Crystal record: TiSTe (R-3m)

The starting structure is a calculated one from the Alexandria database (agm005616407).

VASP relaxed the cell in rev-vdW-DF2, with PBE PAW potentials (S, Ti_sv, Te), a 500 eV cutoff, Gaussian smearing of 0.1 eV. That geometry also served for r2SCAN+rVV10 (VASP).

Computing times, on virtual CPUs of a shared AMD EPYC server
Method | k-points | One run
rev-vdW-DF2 (VASP) | 12×12×12 | not given
r2SCAN+rVV10 (VASP) | 12×12×12 | not given
r2SCAN-L (VASP) | 12×12×12 | not given
OFR2 (VASP) | 12×12×12 | not given
HSE06 (VASP) | 7×7×7 | not given
PBEsol+DMFT (w2dynamics) | 12×12×12 | 12 min on 8 CPUs
One run is the wall time to compute the 6-atom cell from scratch, at fixed geometry with those k-points, plus any analysis of its bands, orbitals and charges, which differs between methods. DMFT's k-points and times are for primitive cells, which can have fewer atoms, and one run covers its bands and all the iterations of its loop.

The formation energy's elemental references include the S8 molecule. The density of states is a broadened average over interpolated bands, and can be 20% or more from the value at the Fermi level itself.

Formation energy (eV/atom): rev-vdW-DF2 gives −1.109
Volume per atom (Å³): rev-vdW-DF2 gives 23.26
Density of states at E_F (states/eV per atom): rev-vdW-DF2 gives 0.46, r2SCAN+rVV10 gives 0.39

It has no band gap in rev-vdW-DF2, and the states at the Fermi level are mainly Ti d. Dynamical mean-field theory (PBEsol+DMFT in w2dynamics; U = 3.7 eV and J = 0.57 eV on Ti d; a static U of 3 eV on S p and 2 eV on Te p) describes the paramagnet at 600 K. Such results depend on U and J, and some true Mott insulators stay metals. The paramagnet is a Fermi liquid. It has a mass enhancement of 1.2 and no large unscreened d moment.

The crystal is trigonal, R-3m (No. 166, hexagonal axes), with a = 3.561 Å, c = 38.119 Å. Its sites are S 6c (0, 0, 0.3714); Ti 6c (0, 0, 0.0705); Te 6c (0, 0, 0.2130).